Relaxed structures from a DFT study of W on Zr's site in HfZrO4 (Cmmm)

They can include metastable forms and reference structures, such as a clean host or a free molecule. Learned potentials proposed many of the starting structures, and made any amorphous part.

A periodic cell (Hf12O48WZr11, charge -1, net moment 3 μB), relaxed in DD-RSH-CAM:
72
Lattice="6.855 -6.8707 0 -6.855 -6.8707 0 0 0 -9.7154" pbc="T T T"
Hf -3.425 -10.286 -9.71
Hf -3.426 -3.458 -9.71
O -0.01 -12.412 -8.1
Zr 0.002 -10.307 -8.101
O -3.426 -9.002 -8.1
O 3.429 -8.983 -8.1
O 0.013 -8.203 -8.1
W -3.426 -6.872 -8.1
Zr 3.429 -6.872 -8.101
O 0.013 -5.541 -8.1
O 3.429 -4.761 -8.1
O -3.426 -4.742 -8.1
Zr 0.001 -3.437 -8.1
O -0.01 -1.332 -8.1
Hf -3.426 -10.286 -6.49
O -1.323 -10.306 -6.478
O 1.326 -10.309 -6.478
Hf -6.829 -6.872 -6.483
Hf -0.023 -6.872 -6.483
O 2.101 -6.872 -6.481
O 4.757 -6.872 -6.482
Hf -3.426 -3.458 -6.49
O -1.323 -3.438 -6.478
O 1.326 -3.435 -6.478
O -4.78 -6.872 -6.442
O -2.072 -6.872 -6.443
O -0.007 -12.411 -4.858
Zr 0.001 -10.307 -4.86
O -3.425 -8.985 -4.858
O 3.43 -8.981 -4.86
O 0.009 -8.203 -4.858
Zr -3.425 -6.872 -4.886
Zr 3.43 -6.872 -4.864
O 0.009 -5.541 -4.858
O -3.426 -4.759 -4.858
O 3.43 -4.763 -4.86
Zr 0 -3.437 -4.86
O -0.007 -1.333 -4.858
O -1.328 -10.305 -3.241
O 1.331 -10.31 -3.242
Hf 3.429 -10.299 -3.241
Hf -6.841 -6.872 -3.242
O -4.765 -6.872 -3.242
O -2.087 -6.872 -3.242
Hf -0.011 -6.872 -3.24
O 2.1 -6.872 -3.242
O 4.758 -6.872 -3.241
O -1.328 -3.439 -3.242
O 1.331 -3.434 -3.243
Hf 3.429 -3.445 -3.241
O -0.006 -12.411 -1.627
Zr 0.003 -10.307 -1.623
O -3.427 -8.985 -1.626
O 3.429 -8.98 -1.623
O 0.01 -8.204 -1.626
Zr -3.426 -6.872 -1.598
Zr 3.428 -6.872 -1.619
O 0.01 -5.54 -1.626
O -3.426 -4.759 -1.626
O 3.428 -4.764 -1.623
Zr 0.002 -3.437 -1.623
O -0.006 -1.333 -1.626
O -1.324 -10.306 -0.006
O 1.327 -10.309 -0.006
Hf -6.829 -6.872 -0.002
O -4.78 -6.872 -0.041
O -2.072 -6.872 -0.042
Hf -0.023 -6.872 -0.002
O 2.1 -6.872 -0.003
O 4.758 -6.872 -0.003
O -1.323 -3.438 -0.006
O 1.326 -3.435 -0.006

A periodic cell (Hf12O48WZr11, charge -2, net moment 2 μB), relaxed in DD-RSH-CAM:
72
Lattice="6.855 -6.8707 0 -6.855 -6.8707 0 0 0 -9.7154" pbc="T T T"
O -1.303 -10.359 -9.713
O 1.34 -10.355 -9.692
Hf -6.792 -6.904 -9.687
O -4.758 -6.941 -9.697
O -2.069 -6.94 -9.698
Hf -0.036 -6.905 -9.687
O 2.112 -6.918 -9.699
O 4.77 -6.919 -9.699
Hf -3.414 -3.539 -9.672
O -1.313 -3.484 -9.692
O 1.332 -3.488 -9.712
Hf 3.442 -3.531 -9.702
O -3.413 -9.042 -8.222
O -0.051 -12.431 -8.091
Zr 0.01 -10.334 -8.081
O 3.441 -9.031 -8.083
O 0.028 -8.234 -8.077
Zr 3.441 -6.892 -8.085
O 0.078 -5.561 -8.09
O -3.414 -4.804 -8.061
O 3.441 -4.794 -8.056
Zr 0.018 -3.464 -8.081
O -0.001 -1.363 -8.076
W -3.414 -6.959 -7.973
O -1.321 -10.273 -6.461
O 1.328 -10.347 -6.456
Hf -3.414 -10.144 -6.488
Hf 0.035 -6.884 -6.458
O 2.131 -6.92 -6.459
O 4.751 -6.919 -6.46
Hf -3.415 -3.502 -6.462
O -1.301 -3.477 -6.457
O 1.349 -3.403 -6.461
Hf -0.008 -0.013 -6.46
O -4.873 -6.714 -6.441
O -1.955 -6.72 -6.44
Zr -3.415 -6.975 -5.009
O 3.441 -4.796 -4.871
O -0.053 -12.432 -4.823
Zr 0.007 -10.335 -4.838
O 3.441 -9.026 -4.832
O 0.016 -8.232 -4.837
Zr 3.442 -6.885 -4.837
O 0.079 -5.561 -4.823
O -3.413 -4.791 -4.843
Zr 0.018 -3.464 -4.839
O 0.012 -1.362 -4.838
O -3.411 -9.034 -4.734
O -1.309 -10.353 -3.211
O 1.34 -10.351 -3.228
Hf -6.802 -6.903 -3.219
O -4.76 -6.925 -3.209
O -2.067 -6.925 -3.208
Hf -0.026 -6.902 -3.216
O 2.112 -6.922 -3.218
O 4.77 -6.921 -3.218
Hf -3.414 -3.514 -3.233
O -1.312 -3.48 -3.227
O 1.336 -3.482 -3.212
Hf 3.441 -3.546 -3.225
O 0.021 -12.448 -1.599
Zr 0.018 -10.341 -1.601
O -3.414 -9.065 -1.612
O 3.441 -9.053 -1.597
O 0.036 -8.242 -1.599
Zr -3.413 -6.966 -1.591
Zr 3.441 -6.971 -1.598
O 0.008 -5.576 -1.598
O 3.441 -4.855 -1.614
O -3.414 -4.823 -1.598
Zr 0.011 -3.47 -1.6
O -0.008 -1.37 -1.599
